Relaxed structures: Pb3ZnSe2Te2

In Pb3ZnSe2Te2, every Zn atom was replaced by Cd or Hg. Each began in the structure of Pb3ZnSe2Te2, and the atoms and the lattice relaxed within its symmetry.

Pb3ZnSe2Te2 (R-3m), unstable to distortion according to a learned potential, relaxed in r2SCAN (VASP):
{"group": "R-3m", "cell": {"a": 4.327, "c": 42.99}, "sites": [["Pb", "3b", 0, 0, 0.5], ["Pb", "6c", 0, 0, 0.2603], ["Se", "6c", 0, 0, 0.3643], ["Te", "6c", 0, 0, 0.1199], ["Zn", "3a", 0, 0, 0]]}

Pb3ZnSe2Te2 (R-3m), unstable to distortion according to a learned potential, relaxed in PBEsol (VASP):
{"group": "R-3m", "cell": {"a": 4.278, "c": 42.314}, "sites": [["Pb", "3b", 0, 0, 0.5], ["Pb", "6c", 0, 0, 0.2606], ["Se", "6c", 0, 0, 0.3639], ["Te", "6c", 0, 0, 0.1198], ["Zn", "3a", 0, 0, 0]]}

Pb3CdSe2Te2 (R-3m), relaxed in r2SCAN (VASP):
{"group": "R-3m", "cell": {"a": 4.405, "c": 43.199}, "sites": [["Cd", "3a", 0, 0, 0], ["Pb", "3b", 0, 0, 0.5], ["Pb", "6c", 0, 0, 0.2583], ["Se", "6c", 0, 0, 0.3674], ["Te", "6c", 0, 0, 0.1209]]}

Pb3CdSe2Te2 (R-3m), relaxed in PBEsol (VASP):
{"group": "R-3m", "cell": {"a": 4.354, "c": 42.541}, "sites": [["Cd", "3a", 0, 0, 0], ["Pb", "3b", 0, 0, 0.5], ["Pb", "6c", 0, 0, 0.2585], ["Se", "6c", 0, 0, 0.3672], ["Te", "6c", 0, 0, 0.1208]]}

Pb3HgSe2Te2 (R-3m), unstable to distortion according to a learned potential, relaxed in r2SCAN (VASP):
{"group": "R-3m", "cell": {"a": 4.436, "c": 42.839}, "sites": [["Hg", "3a", 0, 0, 0], ["Pb", "3b", 0, 0, 0.5], ["Pb", "6c", 0, 0, 0.2586], ["Se", "6c", 0, 0, 0.3685], ["Te", "6c", 0, 0, 0.1209]]}

Pb3HgSe2Te2 (R-3m), unstable to distortion according to a learned potential, relaxed in PBEsol (VASP):
{"group": "R-3m", "cell": {"a": 4.379, "c": 42.217}, "sites": [["Hg", "3a", 0, 0, 0], ["Pb", "3b", 0, 0, 0.5], ["Pb", "6c", 0, 0, 0.2587], ["Se", "6c", 0, 0, 0.3682], ["Te", "6c", 0, 0, 0.1209]]}

Pb3CdSe2Te2 (R-3m), held on the lattice of Pb3ZnSe2Te2, relaxed in r2SCAN (VASP):
{"group": "R-3m", "cell": {"a": 4.327, "c": 42.992}, "sites": [["Cd", "3a", 0, 0, 0], ["Pb", "3b", 0, 0, 0.5], ["Pb", "6c", 0, 0, 0.2584], ["Se", "6c", 0, 0, 0.3673], ["Te", "6c", 0, 0, 0.1209]]}

Pb3CdSe2Te2 (R-3m), held on the lattice of Pb3ZnSe2Te2, relaxed in PBEsol (VASP):
{"group": "R-3m", "cell": {"a": 4.278, "c": 42.314}, "sites": [["Cd", "3a", 0, 0, 0], ["Pb", "3b", 0, 0, 0.5], ["Pb", "6c", 0, 0, 0.2586], ["Se", "6c", 0, 0, 0.3672], ["Te", "6c", 0, 0, 0.1208]]}
